Relaxed structures: ZrSnS2Se2

The amount of Cl in ZrSnS2Se2 was varied, by putting it in place of one S atom (next to 3 Zr) in cells of 24 and 12 atoms. In each cell the atoms and the lattice relaxed.

Cl substituting for S (next to 3 Zr) in ZrSnS2Se2 (P3m1), 12.5% Cl, relaxed in r2SCAN+D3(BJ) (VASP):
{"group": "P3m1", "cell": {"a": 7.45, "c": 12.101}, "sites": [["Cl", "1a", 0, 0, 0.6271], ["S", "1a", 0, 0, 0.126], ["S", "3d", 0.0021, 0.5011, 0.6199], ["S", "3d", 0.5002, 0.0003, 0.1263], ["Se", "1b", "1/3", "2/3", 0.3655], ["Se", "1b", "1/3", "2/3", 0.8741], ["Se", "3d", 0.3302, 0.1651, 0.3716], ["Se", "3d", 0.3337, 0.1669, 0.8741], ["Sn", "1c", "2/3", "1/3", 0.0067], ["Sn", "3d", 0.1667, 0.3333, 0.0063], ["Zr", "1c", "2/3", "1/3", 0.5035], ["Zr", "3d", 0.1722, 0.3444, 0.5009]]}

Cl substituting for S (next to 3 Zr) in ZrSnS2Se2 (P3m1), 12.5% Cl, relaxed in rev-vdW-DF2 (VASP):
{"group": "P3m1", "cell": {"a": 7.463, "c": 12.017}, "sites": [["Cl", "1a", 0, 0, 0.6277], ["S", "1a", 0, 0, 0.1303], ["S", "3d", 0.0022, 0.5011, 0.6208], ["S", "3d", 0.5001, 0.0002, 0.1307], ["Se", "1b", "1/3", "2/3", 0.3627], ["Se", "1b", "1/3", "2/3", 0.8711], ["Se", "3d", 0.3302, 0.1651, 0.3687], ["Se", "3d", 0.334, 0.167, 0.8714], ["Sn", "1c", "2/3", "1/3", 0.0079], ["Sn", "3d", 0.1667, 0.3333, 0.0071], ["Zr", "1c", "2/3", "1/3", 0.503], ["Zr", "3d", 0.1723, 0.3445, 0.5004]]}

Cl substituting for S (next to 3 Zr) in ZrSnS2Se2 (P3m1), 25% Cl, relaxed in r2SCAN+D3(BJ) (VASP):
12
Lattice="1.8579 -3.218 0 -3.7158 0 0 0 0 -24.2938" pbc="T T T"
Se -1.858 -1.073 -22.746
S 0 -2.145 -19.705
Zr 0 0 -18.305
Se -1.858 -1.073 -16.685
S 0 -2.145 -13.712
Sn 0 0 -12.27
Se -1.858 -1.073 -10.654
Cl 0 -2.145 -7.579
Zr 0 0 -5.98
Se -1.858 -1.073 -4.418
S 0 -2.145 -1.511
Sn 0 0 -0.051

Cl substituting for S (next to 3 Zr) in ZrSnS2Se2 (P3m1), 25% Cl, relaxed in rev-vdW-DF2 (VASP):
12
Lattice="1.8611 -3.2235 0 -3.7222 0 0 0 0 -24.1335" pbc="T T T"
Se -1.861 -1.075 -22.559
S 0 -2.149 -19.593
Zr 0 0 -18.187
Se -1.861 -1.075 -16.548
S 0 -2.149 -13.685
Sn 0 0 -12.212
Se -1.861 -1.075 -10.564
Cl 0 -2.149 -7.521
Zr 0 0 -5.92
Se -1.861 -1.075 -4.336
S 0 -2.149 -1.551
Sn 0 0 -0.058
